Computed properties of Mn2SeTe (C222)

The starting structure is that of MnSe (F-43m), with 1/2 of the Se replaced by Te in one ordered arrangement.

Our DFT code relaxed the cell in PBEsol, with our DFT code's soft PAW datasets, plane waves to 420 eV, Gaussian smearing of 0.02 eV. That geometry also served for the hybrid HSEsol (our DFT code) and r2SCAN (VASP).

Computing times, on virtual CPUs of a shared Intel Xeon (Granite Rapids) server
Method | k-points | One run
PBEsol (our DFT code) | 4×4×4 | 2.7 min on 1 CPU
r2SCAN (VASP) | 4×4×4 | not given
HSEsol (our DFT code) | 3×3×3 | 3 min on 4 CPUs
One run is the wall time to compute the 8-atom cell from scratch, at fixed geometry with those k-points, plus any analysis of its bands, orbitals and charges, which differs between methods.

The HSEsol k-mesh misses a band edge, which was reached by a step of 0.10 eV along the PBEsol bands. Spin-orbit coupling is left out of the properties listed below, though the crystal holds Te. The formation energy's elemental references include antiferromagnetic fcc Mn. Bulk Mn2SeTe was computed with one antiparallel order, which can lower its symmetry. At its relaxed geometry under PBEsol, the parallel order ends about 280 meV per magnetic atom higher, and no other order was tried.

The crystal is orthorhombic (C222). Its 8-atom cell in JSON:
{"lattice_angstrom": [[0.0, -5.9712, 0.0], [0.0, 0.0, 5.7975], [-5.9205, -2.9856, 2.8988]], "species": ["Mn", "Mn", "Mn", "Mn", "Se", "Se", "Te", "Te"], "fractional": [[0.1383, 0.1383, 0.2234], [0.8617, 0.3617, 0.7766], [0.6383, 0.6383, 0.2234], [0.3617, 0.8617, 0.7766], [0.5, 0.0, 0.0], [0.0, 0.5, 0.0], [0.25, 0.25, 0.5], [0.75, 0.75, 0.5]]}

At 0 K, PBEsol finds no imaginary vibration at the zone centre. The machine-learned potential MACE-MPA-0+D3(BJ) relaxes the crystal into a higher symmetry, or very nearly so.

Band gap (eV): PBEsol gives 0.84, HSEsol gives 2.27, r2SCAN gives 1.54
Formation energy (eV/atom): PBEsol gives −0.124
Volume per atom (Å³): PBEsol gives 25.62
Bulk modulus (GPa): PBEsol gives 46

In PBEsol the gap is indirect; the valence edge is mainly Mn d and Te p; the conduction edge is mainly Mn d.